Tetragonal K3TaSe4 from first principles

K3TaSe4 was built from Na3TaS4 (I-42m) by replacing S by Se, then replacing Na by K.

VASP relaxed the cell in PBEsol, with PBE PAW potentials (K_sv, Se, Ta_pv), a 520 eV cutoff, Gaussian smearing of 0.02 eV. A copy was also relaxed with the hybrid HSE06 (VASP) and the machine-learned potential PET-OMAD-S.

Computing times, on virtual CPUs of a shared Intel Xeon server
Method | k-points | One run
PBEsol (VASP) | 6×6×6 | 5.2 min on 1 CPU
r2SCAN (VASP) | 6×6×6 | 3.7 min on 4 CPUs
HSEsol (VASP) | 3×3×3 | 6.7 min on 16 CPUs
HSE06 (VASP) | 3×3×3 | 7.2 min on 16 CPUs
PET-OMAD-S | n/a | under 1 s on 1 CPU
One run is the wall time to compute the 8-atom cell from scratch, at fixed geometry with those k-points, plus any analysis of its bands, orbitals and charges, which differs between methods. Semilocal runs correct the energies, forces and stresses of HSEsol (VASP) and HSE06 (VASP) for a coarse k-mesh, and a single run's time leaves them out.

A machine-learned potential finds that this structure, once disturbed, distorts and gains at least 50 meV per atom. The HSE06 k-mesh is coarse, which can put its gap about 0.05 eV off.

Band gap (eV): PBEsol gives 2.42, HSE06 gives 3.32
Formation energy (eV/atom): PBEsol gives −0.984, HSE06 gives −1.185, PET-OMAD-S gives −0.995
Volume per atom (Å³): PBEsol gives 40.64, HSE06 gives 41.96, PET-OMAD-S gives 40.29
Bulk modulus (GPa): PBEsol gives 16
Harmonic-mean electron mass (m_e): PBEsol gives 1.028, HSE06 gives 1.007
Shear modulus (GPa): PBEsol gives 2

In PBEsol the gap is nearly direct; the valence edge is mainly Se p; the conduction edge is mainly Ta d.

At 0 K, PBEsol finds no imaginary vibration at the zone centre, though local-orbital LDA in the program SIESTA finds a vibration that is very soft or unstable.

The crystal is tetragonal (I-42m). Its primitive cell in extended XYZ format, in Å:
8
Lattice="-3.5059 3.5059 6.6128 3.5059 -3.5059 6.6128 3.5059 3.5059 -6.6128" pbc="T T T"
K 0 0 0
K 3.506 0 3.306
K 0 3.506 3.306
Se 1.394 -1.394 5.251
Se 2.112 2.112 1.362
Se -1.394 1.394 5.251
Se 1.394 1.394 7.975
Ta 0 0 6.613

K has 4 Se at 3.19 to 3.28 Å; Ta has 4 Se at 2.40 Å.